Relaxed structures: Mg2HgSe3

Films of Mg2HgSe3 with (010) faces were cut to different thicknesses. Each has the bulk's composition, and bare surfaces. Indices refer to the conventional cell of the ordered crystal (Cc). On the cubic axes of the simpler crystal in which Mg and Hg aren't told apart, (010) is of the type {110}. The in-plane lattice was held at the bulk's, and all atoms relaxed.

The (010) surface of Mg2HgSe3 (Cc), 6.4 Å film, relaxed in HSE06:
12
Lattice="7.3963 0.0042 0 -2.4799 6.9439 0 0 0 17.2711" pbc="T T F"
Se 2.402 0.781 6.41
Se 4.968 4.406 6.408
Hg 2.737 3.265 6.934
Mg -2.375 6.856 6.912
Mg 3.537 0.097 8.635
Se 5.973 0.983 8.603
Mg 5.995 3.571 8.636
Se 1.035 4.453 8.668
Hg -2.201 6.735 10.337
Mg 2.563 3.387 10.359
Se 2.509 0.932 10.863
Se 4.86 4.255 10.861

The (010) surface of Mg2HgSe3 (Cc), 6.4 Å film, relaxed in PBEsol:
12
Lattice="7.372 0 0 -2.4757 6.9105 0 0 0 17.2711" pbc="T T F"
Se 2.405 0.776 6.397
Se 4.953 4.369 6.396
Mg -2.362 6.818 6.948
Hg 2.735 3.244 6.985
Mg 3.506 0.109 8.635
Se 5.94 0.982 8.617
Mg 5.954 3.564 8.636
Se 1.016 4.437 8.654
Mg 2.562 3.363 10.324
Hg -2.189 6.699 10.286
Se 2.505 0.914 10.875
Se 4.853 4.231 10.874

The (010) surface of Mg2HgSe3 (Cc), 6.4 Å film, relaxed in r2SCAN:
12
Lattice="7.3929 0.0045 0 -2.4784 6.9398 0 0 0 17.2711" pbc="T T F"
Se 2.398 0.773 6.411
Se 4.973 4.408 6.409
Mg -2.379 6.856 6.911
Hg 2.748 3.256 6.953
Mg 3.534 0.098 8.635
Se 5.96 0.989 8.59
Mg 5.992 3.57 8.636
Se 1.025 4.456 8.682
Hg -2.187 6.723 10.318
Mg 2.556 3.389 10.361
Se 2.516 0.936 10.862
Se 4.855 4.245 10.86

The (010) surface of Mg2HgSe3 (Cc), 12.7 Å film, relaxed in HSE06:
24
Lattice="7.3963 0.0042 0 -2.4799 6.9439 0 0 0 23.6247" pbc="T T F"
Se 2.457 0.761 6.36
Se 5.008 4.359 6.377
Hg 2.791 3.225 7.024
Mg -2.259 6.778 7.002
Mg 3.63 0.007 8.501
Mg 6.102 3.522 8.527
Se 6.03 0.943 8.607
Se 1.127 4.388 8.733
Se 2.434 0.944 10.63
Se 4.856 4.299 10.69
Hg 7.316 0.028 10.818
Mg 2.388 3.529 10.814
Hg 3.618 0.026 12.807
Mg 6.086 3.531 12.811
Se 1.158 4.297 12.934
Se 6.132 0.946 12.994
Se 4.825 4.39 14.892
Se 2.332 0.94 15.018
Mg 7.328 0.009 15.124
Mg 2.404 3.52 15.097
Hg -0.907 3.223 16.601
Mg 1.439 6.78 16.623
Se 1.31 4.357 17.248
Se 6.155 0.763 17.265

The (010) surface of Mg2HgSe3 (Cc), 12.7 Å film, relaxed in PBEsol:
24
Lattice="7.372 0 0 -2.4757 6.9105 0 0 0 23.6247" pbc="T T F"
Se 2.455 0.756 6.367
Se 4.987 4.326 6.375
Hg 2.794 3.198 7.093
Mg -2.242 6.734 7.07
Mg 3.613 0.007 8.509
Mg 6.07 3.503 8.529
Se 6.002 0.937 8.648
Se 1.114 4.363 8.754
Se 2.422 0.938 10.633
Se 4.835 4.285 10.683
Hg 7.298 0.031 10.833
Mg 2.377 3.518 10.831
Hg 3.612 0.031 12.792
Mg 6.063 3.518 12.794
Se 1.149 4.285 12.942
Se 6.108 0.938 12.992
Se 4.8 4.363 14.87
Se 2.316 0.937 14.976
Mg 7.299 0.007 15.115
Mg 2.384 3.503 15.096
Hg -0.892 3.198 16.532
Mg 1.444 6.734 16.555
Se 1.301 4.326 17.249
Se 6.141 0.756 17.258

The (010) surface of Mg2HgSe3 (Cc), 12.7 Å film, relaxed in r2SCAN:
24
Lattice="7.3929 0.0045 0 -2.4784 6.9398 0 0 0 23.6247" pbc="T T F"
Se 2.455 0.753 6.36
Se 5.014 4.36 6.378
Hg 2.802 3.215 7.044
Mg -2.261 6.776 7.006
Mg 3.629 0.004 8.499
Mg 6.101 3.52 8.528
Se 6.021 0.946 8.603
Se 1.121 4.389 8.749
Se 2.432 0.952 10.617
Se 4.853 4.289 10.687
Hg 7.308 0.028 10.83
Mg 2.387 3.532 10.819
Hg 3.612 0.026 12.794
Mg 6.083 3.535 12.805
Se 1.156 4.287 12.938
Se 6.128 0.954 13.008
Se 4.817 4.391 14.876
Se 2.325 0.944 15.021
Mg 7.326 0.006 15.126
Mg 2.404 3.518 15.096
Hg -0.894 3.213 16.58
Mg 1.435 6.778 16.619
Se 1.318 4.358 17.247
Se 6.151 0.755 17.265

The (010) surface of Mg2HgSe3 (Cc), 19.1 Å film, relaxed in HSE06:
36
Lattice="7.3963 0.0042 0 -2.4799 6.9439 0 0 0 29.9782" pbc="T T F"
Se 2.486 0.738 6.35
Se 5.036 4.339 6.367
Hg 2.817 3.204 6.998
Mg -2.238 6.761 6.974
Mg 6.122 3.508 8.526
Mg 1.169 6.934 8.501
Se 6.051 0.927 8.575
Se 1.149 4.37 8.703
Se 2.473 0.921 10.642
Se 4.881 4.279 10.696
Hg 7.359 0.009 10.76
Mg 2.412 3.507 10.774
Mg 6.108 3.514 12.833
Hg 3.635 0.022 12.868
Se 6.15 0.938 12.93
Se 1.168 4.289 12.878
Se 4.838 4.379 14.907
Mg 7.36 0.01 15.002
Mg 2.422 3.48 14.976
Se 2.38 0.905 15.071
Se 1.212 4.408 17.048
Mg 3.65 0.04 17.146
Se 6.106 0.819 17.1
Hg 6.093 3.496 17.11
Mg 7.35 0.037 19.204
Hg 2.421 3.479 19.218
Se 2.423 0.805 19.283
Se 4.931 4.395 19.336
Se 6.088 0.9 21.275
Se 1.113 4.397 21.403
Mg 3.664 0.034 21.452
Mg 6.107 3.464 21.477
Mg 2.7 3.291 23.004
Hg -2.121 6.674 22.98
Se 2.578 0.865 23.611
Se 4.944 4.212 23.628

The (010) surface of Mg2HgSe3 (Cc), 19.1 Å film, relaxed in PBEsol:
36
Lattice="7.372 0 0 -2.4757 6.9105 0 0 0 29.9782" pbc="T T F"
Se 2.486 0.731 6.373
Se 5.018 4.303 6.382
Hg 2.822 3.176 7.082
Mg -2.22 6.717 7.052
Mg 6.089 3.489 8.547
Mg 1.154 6.901 8.528
Se 6.021 0.922 8.624
Se 1.137 4.344 8.736
Se 2.462 0.913 10.667
Se 4.861 4.263 10.709
Hg 7.339 0.01 10.778
Mg 2.4 3.494 10.803
Mg 6.084 3.501 12.838
Hg 3.627 0.026 12.877
Se 6.126 0.929 12.93
Se 1.159 4.276 12.897
Se 4.82 4.348 14.913
Mg 7.335 0.003 14.995
Mg 2.411 3.459 14.983
Se 2.372 0.893 15.065
Se 1.202 4.385 17.048
Mg 3.636 0.045 17.14
Se 6.083 0.821 17.081
Hg 6.075 3.481 17.101
Mg 7.324 0.039 19.175
Hg 2.415 3.465 19.2
Se 2.413 0.807 19.269
Se 4.91 4.368 19.311
Se 6.061 0.889 21.242
Mg 3.641 0.034 21.431
Mg 6.078 3.445 21.45
Se 1.097 4.377 21.355
Mg 2.703 3.262 22.926
Hg -2.102 6.631 22.896
Se 2.57 0.848 23.596
Se 4.934 4.186 23.605

The (010) surface of Mg2HgSe3 (Cc), 19.1 Å film, relaxed in r2SCAN:
36
Lattice="7.3929 0.0045 0 -2.4784 6.9398 0 0 0 29.9782" pbc="T T F"
Se 2.484 0.728 6.351
Se 5.042 4.34 6.371
Hg 2.829 3.192 7.019
Mg -2.24 6.759 6.977
Mg 6.121 3.506 8.53
Mg 1.17 6.926 8.5
Se 6.042 0.931 8.571
Se 1.144 4.369 8.718
Se 2.475 0.928 10.633
Se 4.878 4.269 10.696
Hg 7.354 0.009 10.766
Mg 2.411 3.51 10.78
Mg 6.105 3.517 12.832
Hg 3.628 0.024 12.865
Se 6.148 0.945 12.938
Se 1.166 4.28 12.882
Se 4.832 4.38 14.899
Mg 7.358 0.01 15.002
Mg 2.422 3.478 14.976
Se 2.374 0.908 15.079
Se 1.213 4.413 17.04
Mg 3.648 0.045 17.146
Se 6.102 0.812 17.096
Hg 6.085 3.497 17.113
Mg 7.346 0.042 19.198
Hg 2.419 3.476 19.212
Se 2.421 0.797 19.282
Se 4.932 4.4 19.346
Se 6.08 0.901 21.26
Mg 3.663 0.034 21.448
Se 1.106 4.398 21.407
Mg 6.106 3.458 21.478
Mg 2.696 3.292 23.001
Hg -2.107 6.66 22.959
Se 2.585 0.867 23.608
Se 4.941 4.2 23.627
